Crystal record: InSbSnS (R3m)

The starting structure is a calculated one from the Alexandria database (agm005191162).

Method
The geometry is from r2SCAN (VASP, 450 eV cutoff) under symmetry constraints. Values from PBEsol (Quantum ESPRESSO) and the machine-learned potential PET-OMat-S follow a separate relaxation.

Computing times, on virtual CPUs of a shared Intel Xeon server
Method | k-points | One run
r2SCAN (VASP) | 10×10×10 | not given
r2SCAN (GPAW) | 10×10×10 | 5.4 min on 8 CPUs
PBEsol (Quantum ESPRESSO) | 10×10×10 | not given
OFR2 (VASP) | 10×10×10 | not given
HSE06 (VASP) | 10×10×10 | not given
PET-OMat-S | n/a | under 1 s on 1 CPU
One run is the wall time to compute the 4-atom cell from scratch, at fixed geometry with those k-points, plus any analysis of its bands, orbitals and charges, which differs between methods. HSE06 (VASP) takes its exact exchange from every second k-point along each axis.

The formation energy's elemental references include the S8 molecule.

Properties
Property | r2SCAN | PBEsol | PET-OMat-S
Formation energy (eV/atom) | −0.266 | −0.200 | −0.192
Volume per atom (Å³) | 30.89 | 29.83 | 31.94
Bulk modulus (GPa) | n/a | n/a | 26

It has no band gap in r2SCAN.

Stability
At 0 K, PET-OMat-S finds no imaginary vibration in a supercell of 32 atoms.

Structure
data_InSbSnS
_symmetry_space_group_name_H-M 'R3m'
_symmetry_Int_Tables_number 160
_cell_length_a 4.798
_cell_length_b 4.798
_cell_length_c 18.594
_cell_angle_alpha 90
_cell_angle_beta 90
_cell_angle_gamma 120
loop_
_atom_site_label
_atom_site_fract_x
_atom_site_fract_y
_atom_site_fract_z
S1 0 0 0.1374
In1 0 0 0.9996
Sn1 0 0 0.4679
Sb1 0 0 0.6248

In has 1 S at 2.56 and 3 Sb at 2.88 Å; Sn has 3 S at 2.77 and 1 Sb at 2.92 Å.